Computed properties of FeCo2In2Ga2 (Fmmm)

This crystal was built from FeCo2Al4 (I4/mmm) by replacing Al by In, then replacing 50% of the In by Ga in an ordered pattern.

How was it computed?
Our DFT code relaxed the cell in r2SCAN, with our DFT code's soft PAW datasets, plane waves to 500 eV, Gaussian smearing of 0.1 eV. That geometry also served for PBEsol+SOC (VASP). A copy was also relaxed with the hybrid HISS (our DFT code).

Computing times, on virtual CPUs of a shared AMD EPYC server
Method | k-points | One run
r2SCAN (our DFT code) | 9×9×9 | 4.2 min on 1 CPU
PBEsol+SOC (VASP) | 9×9×9 | not given
r2SCAN (our DFT code, second run) | 9×9×9 | 1.9 min on 2 CPUs
HISS (our DFT code) | 7×7×7 | 71 s on 12 CPUs
PBEsol+DMFT (w2dynamics) | 8×8×8 | not given
One run is the wall time to compute the 7-atom cell from scratch, at fixed geometry with those k-points, plus any analysis of its bands, orbitals and charges, which differs between methods. DMFT's k-points and times are for primitive cells, which can have fewer atoms, and one run covers its bands and all the iterations of its loop.

r2SCAN tends to overstate a metal's moments. HISS tends to make a metal's bands too wide and its moments too large, so a GGA is often nearer to measurement. HISS is a doubly range-separated hybrid on PBE, with exact exchange only at middle range. The density of states is a broadened average over interpolated bands, and can be 20% or more from the value at the Fermi level itself. Bulk FeCo2In2Ga2 was computed with parallel spins. At its relaxed geometry under PBEsol, the lower of two antiparallel starts ends about 20 meV per magnetic atom higher, and no other order was tried. That test may not hold for r2SCAN, which finds much larger moments. A review of the runs doubts the density of states and spin moment per atom from PBEsol+SOC (VASP), as the run may have ended in a false, metastable or unconverged electronic or spin state.

Where are the atoms?
Orthorhombic, Fmmm (No. 69), with a = 6.092 Å, b = 8.279 Å, c = 8.590 Å
In 8e (1/4, 1/4, 0)
Ga 8d (1/4, 0, 1/4)
Fe 4a (0, 0, 0)
Co 8c (0, 1/4, 1/4)

What is known of its stability?
At 0 K, r2SCAN finds no imaginary vibration at the zone centre, though the machine-learned potential SevenNet-l3i5 finds it unstable, with imaginary vibration at the zone centre (down to 47i cm⁻¹). In r2SCAN it is unstable against its elements.

What does the calculation predict?
Property | Method and value
Spin moment per atom (μB) | HISS gives 0.91, PBEsol+SOC gives 0.13
Density of states within 0.4 eV of E_F (states/eV per atom) | HISS gives 0.26, PBEsol+SOC gives 0.84

Local-orbital LDA in the program CP2K has no result, as it didn't converge within the allowed steps. The hybrid HSE06 in our DFT code has no result, as it relaxes the crystal to another structure. Dynamical mean-field theory (PBEsol+DMFT in w2dynamics; U = 7.3 eV and J = 0.88 eV on Co d; U = 6.6 eV and J = 0.82 eV on Fe d) describes the paramagnet at 600 K. Such results depend on U and J. The paramagnet is a Fermi liquid. It has a mass enhancement of 1.8 and unscreened d moments of up to 0.7 μB.